Relaxed structures: MoSi3C4

The amount of Ga in MoSi3C4 was varied, by putting it in place of one Si atom (site 2 of 2) in cells of 32 and 16 atoms. In each cell the atoms and the lattice relaxed.

MoSi3C4 (Pmm2), relaxed in BEEF-vdW (VASP):
{"group": "Pmm2", "cell": {"a": 3.06, "b": 6.386, "c": 4.556}, "sites": [["C", "1a", 0, 0, 0.955], ["C", "1b", 0, 0.5, 0.0044], ["C", "2h", 0.5, 0.2727, 0.5087], ["Mo", "1c", 0.5, 0, 0.2801], ["Si", "1d", 0.5, 0.5, 0.2462], ["Si", "2g", 0, 0.2573, 0.7485]]}

MoSi3C4 (Pmm2), relaxed in LDA (our DFT code):
{"group": "Pmm2", "cell": {"a": 3.025, "b": 6.303, "c": 4.505}, "sites": [["C", "1a", 0, 0, 0.9584], ["C", "1b", 0, 0.5, 0.0032], ["C", "2h", 0.5, 0.2715, 0.508], ["Mo", "1c", 0.5, 0, 0.279], ["Si", "1d", 0.5, 0.5, 0.2453], ["Si", "2g", 0, 0.2569, 0.749]]}

MoSi3C4 (Pmm2), relaxed in HSE06 (our DFT code):
{"group": "Pmm2", "cell": {"a": 3.041, "b": 6.351, "c": 4.518}, "sites": [["C", "1a", 0, 0, 0.9591], ["C", "1b", 0, 0.5, 0.0028], ["C", "2h", 0.5, 0.2717, 0.5072], ["Mo", "1c", 0.5, 0, 0.282], ["Si", "1d", 0.5, 0.5, 0.2456], ["Si", "2g", 0, 0.2568, 0.7481]]}

Ga substituting for Si (site 2 of 2) in MoSi3C4 (Pmm2), 8.33% Ga, relaxed in r2SCAN (our DFT code):
{"group": "Fmm2", "cell": {"a": 12.321, "b": 12.672, "c": 9.129}, "sites": [["C", "8c", 0, 0.1148, 0.1202], ["C", "8c", 0, 0.1217, 0.6128], ["C", "8d", 0.124, 0, 0.3718], ["C", "8d", 0.1322, 0, 0.8812], ["C", "16e", 0.1265, 0.2481, 0.8942], ["C", "16e", 0.2484, 0.115, 0.6222], ["Ga", "4a", 0, 0, 0.7554], ["Mo", "8b", 0.25, 0.25, 0.2365], ["Mo", "8c", 0, 0.2494, 0.7363], ["Si", "4a", 0, 0, 0.2512], ["Si", "8d", 0.2498, 0, 0.7544], ["Si", "16e", 0.1252, 0.1226, 0.4984], ["Si", "16e", 0.1263, 0.1206, 0.002]]}

Ga substituting for Si (site 2 of 2) in MoSi3C4 (Pmm2), 8.33% Ga, relaxed in PBEsol (VASP):
{"group": "Fmm2", "cell": {"a": 12.315, "b": 12.625, "c": 9.13}, "sites": [["C", "8c", 0, 0.1156, 0.1204], ["C", "8c", 0, 0.1222, 0.6131], ["C", "8d", 0.124, 0, 0.372], ["C", "8d", 0.132, 0, 0.8811], ["C", "16e", 0.1264, 0.2482, 0.8925], ["C", "16e", 0.2485, 0.1156, 0.6223], ["Ga", "4a", 0, 0, 0.7559], ["Mo", "8b", 0.25, 0.25, 0.2377], ["Mo", "8c", 0, 0.2493, 0.7378], ["Si", "4a", 0, 0, 0.2515], ["Si", "8d", 0.2499, 0, 0.7546], ["Si", "16e", 0.1254, 0.1226, 0.4981], ["Si", "16e", 0.1263, 0.1209, 0.0019]]}

Ga substituting for Si (site 2 of 2) in MoSi3C4 (Pmm2), 8.33% Ga, relaxed in BEEF-vdW (VASP):
{"group": "Fmm2", "cell": {"a": 12.378, "b": 12.712, "c": 9.18}, "sites": [["C", "8c", 0, 0.1148, 0.1199], ["C", "8c", 0, 0.1222, 0.6119], ["C", "8d", 0.1239, 0, 0.3714], ["C", "8d", 0.1329, 0, 0.8817], ["C", "16e", 0.1266, 0.248, 0.8943], ["C", "16e", 0.2483, 0.1149, 0.6222], ["Ga", "4a", 0, 0, 0.756], ["Mo", "8b", 0.25, 0.25, 0.2368], ["Mo", "8c", 0, 0.2494, 0.7367], ["Si", "4a", 0, 0, 0.2511], ["Si", "8d", 0.25, 0, 0.7545], ["Si", "16e", 0.1253, 0.1226, 0.4981], ["Si", "16e", 0.1265, 0.1207, 0.0022]]}

Ga substituting for Si (site 2 of 2) in MoSi3C4 (Pmm2), 8.33% Ga, relaxed in LDA (our DFT code):
{"group": "Fmm2", "cell": {"a": 12.224, "b": 12.541, "c": 9.069}, "sites": [["C", "8c", 0, 0.1155, 0.1203], ["C", "8c", 0, 0.122, 0.6131], ["C", "8d", 0.124, 0, 0.372], ["C", "8d", 0.1319, 0, 0.881], ["C", "16e", 0.1265, 0.2483, 0.893], ["C", "16e", 0.2485, 0.1154, 0.6221], ["Ga", "4a", 0, 0, 0.7558], ["Mo", "8b", 0.25, 0.25, 0.2372], ["Mo", "8c", 0, 0.2493, 0.7379], ["Si", "4a", 0, 0, 0.2516], ["Si", "8d", 0.2499, 0, 0.7546], ["Si", "16e", 0.1254, 0.1225, 0.4982], ["Si", "16e", 0.1262, 0.1209, 0.0019]]}

Ga substituting for Si (site 2 of 2) in MoSi3C4 (Pmm2), 8.33% Ga, relaxed in r2SCAN+SOC (our DFT code):
{"group": "Fmm2", "cell": {"a": 12.32, "b": 12.672, "c": 9.129}, "sites": [["C", "8c", 0, 0.1148, 0.1202], ["C", "8c", 0, 0.1217, 0.6128], ["C", "8d", 0.124, 0, 0.3718], ["C", "8d", 0.1322, 0, 0.8812], ["C", "16e", 0.1265, 0.2481, 0.8942], ["C", "16e", 0.2484, 0.1149, 0.6222], ["Ga", "4a", 0, 0, 0.7554], ["Mo", "8b", 0.25, 0.25, 0.2363], ["Mo", "8c", 0, 0.2494, 0.7364], ["Si", "4a", 0, 0, 0.2512], ["Si", "8d", 0.2498, 0, 0.7544], ["Si", "16e", 0.1252, 0.1226, 0.4984], ["Si", "16e", 0.1263, 0.1206, 0.002]]}

Ga substituting for Si (site 2 of 2) in MoSi3C4 (Pmm2), 8.33% Ga, relaxed in HSE06 (our DFT code):
{"group": "Fmm2", "cell": {"a": 12.261, "b": 12.662, "c": 9.101}, "sites": [["C", "8c", 0, 0.1148, 0.1211], ["C", "8c", 0, 0.122, 0.6132], ["C", "8d", 0.1239, 0, 0.3726], ["C", "8d", 0.1323, 0, 0.8826], ["C", "16e", 0.1267, 0.2476, 0.8931], ["C", "16e", 0.2481, 0.1149, 0.6231], ["Ga", "4a", 0, 0, 0.7561], ["Mo", "8b", 0.25, 0.25, 0.234], ["Mo", "8c", 0, 0.2495, 0.7341], ["Si", "4a", 0, 0, 0.2518], ["Si", "8d", 0.2497, 0, 0.7551], ["Si", "16e", 0.1254, 0.1231, 0.4981], ["Si", "16e", 0.1264, 0.1209, 0.0025]]}

Ga substituting for Si (site 2 of 2) in MoSi3C4 (Pmm2), 16.7% Ga, relaxed in r2SCAN (our DFT code):
16
Lattice="-3.1122 0 -4.5963 3.1122 0 -4.5963 0 -6.307 0" pbc="T T T"
C 0.009 0 -9.043
Si -0.008 -4.685 -8.047
Si -0.008 -1.622 -8.047
Mo -1.556 0 -5.85
Mo 1.556 0 -5.842
Ga -1.556 -3.153 -5.698
Si 1.556 -3.153 -5.691
C 0.074 -3.153 -4.554
C 3.039 -3.153 -4.554
C -0.009 0 -4.447
Si 0.008 -4.685 -3.451
Si 0.008 -1.622 -3.451
C 1.556 -4.716 -2.391
C 1.556 -1.591 -2.391
C -1.556 -4.614 -2.341
C -1.556 -1.693 -2.341

Ga substituting for Si (site 2 of 2) in MoSi3C4 (Pmm2), 16.7% Ga, relaxed in PBEsol (VASP):
16
Lattice="-3.1085 0 -4.5943 3.1085 0 -4.5943 0 -6.2878 0" pbc="T T T"
C 0.005 0 -9.052
Si -0.006 -4.672 -8.045
Si -0.006 -1.616 -8.045
Mo -1.554 0 -5.836
Mo 1.554 0 -5.828
Ga -1.554 -3.144 -5.693
Si 1.554 -3.144 -5.689
C 0.072 -3.144 -4.554
C 3.037 -3.144 -4.554
C -0.005 0 -4.457
Si 0.006 -4.672 -3.45
Si 0.006 -1.616 -3.45
C 1.554 -4.707 -2.386
C 1.554 -1.581 -2.386
C -1.554 -4.607 -2.339
C -1.554 -1.681 -2.339

Ga substituting for Si (site 2 of 2) in MoSi3C4 (Pmm2), 16.7% Ga, relaxed in BEEF-vdW (VASP):
16
Lattice="-3.128 0 -4.624 3.128 0 -4.624 0 -6.3308 0" pbc="T T T"
C 0.007 0 -9.097
Si -0.008 -4.704 -8.096
Si -0.008 -1.627 -8.096
Mo -1.564 0 -5.882
Mo 1.564 0 -5.876
Ga -1.564 -3.165 -5.727
Si 1.564 -3.165 -5.725
C 0.081 -3.165 -4.578
C 3.047 -3.165 -4.578
C -0.007 0 -4.473
Si 0.008 -4.704 -3.472
Si 0.008 -1.627 -3.472
C 1.564 -4.74 -2.411
C -1.564 -4.63 -2.357
C -1.564 -1.701 -2.357
C 1.564 -1.591 -2.411

Ga substituting for Si (site 2 of 2) in MoSi3C4 (Pmm2), 16.7% Ga, relaxed in LDA (our DFT code):
16
Lattice="-3.0861 0 -4.562 3.0861 0 -4.562 0 -6.2461 0" pbc="T T T"
C 0.004 0 -8.985
Si -0.006 -4.639 -7.988
Si -0.006 -1.607 -7.988
Mo -1.543 0 -5.793
Mo 1.543 0 -5.786
Ga -1.543 -3.123 -5.655
Si 1.543 -3.123 -5.65
C 0.071 -3.123 -4.523
C 3.015 -3.123 -4.523
C -0.004 0 -4.423
Si 0.006 -4.639 -3.426
Si 0.006 -1.607 -3.426
C 1.543 -4.673 -2.37
C 1.543 -1.573 -2.37
C -1.543 -4.575 -2.324
C -1.543 -1.671 -2.324

Ga substituting for Si (site 2 of 2) in MoSi3C4 (Pmm2), 16.7% Ga, relaxed in r2SCAN+SOC (our DFT code):
16
Lattice="-3.1122 0 -4.5959 3.1122 0 -4.5959 0 -6.307 0" pbc="T T T"
C 0.008 0 -9.041
Si -0.008 -4.685 -8.046
Si -0.008 -1.622 -8.046
Mo -1.556 0 -5.85
Mo 1.556 0 -5.844
Ga -1.556 -3.154 -5.697
Si 1.556 -3.154 -5.69
C 0.074 -3.154 -4.553
C 3.038 -3.154 -4.553
C -0.008 0 -4.445
Si 0.008 -4.685 -3.45
Si 0.008 -1.622 -3.45
C 1.556 -4.715 -2.391
C 1.556 -1.592 -2.391
C -1.556 -4.613 -2.341
C -1.556 -1.694 -2.341

Ga substituting for Si (site 2 of 2) in MoSi3C4 (Pmm2), 16.7% Ga, relaxed in HSE06 (our DFT code):
16
Lattice="-3.0994 0 -4.5808 3.0994 0 -4.5808 0 -6.3004 0" pbc="T T T"
C 0.016 0 -9.022
Si -0.008 -4.689 -8.019
Si -0.008 -1.612 -8.019
Mo -1.55 0 -5.852
Mo 1.55 0 -5.852
Ga -1.55 -3.15 -5.673
Si 1.55 -3.15 -5.66
C 0.072 -3.15 -4.526
C 3.027 -3.15 -4.526
C -0.016 0 -4.441
Si 0.008 -4.689 -3.438
Si 0.008 -1.612 -3.438
C 1.55 -4.71 -2.38
C 1.55 -1.591 -2.38
C -1.55 -4.608 -2.324
C -1.55 -1.693 -2.324
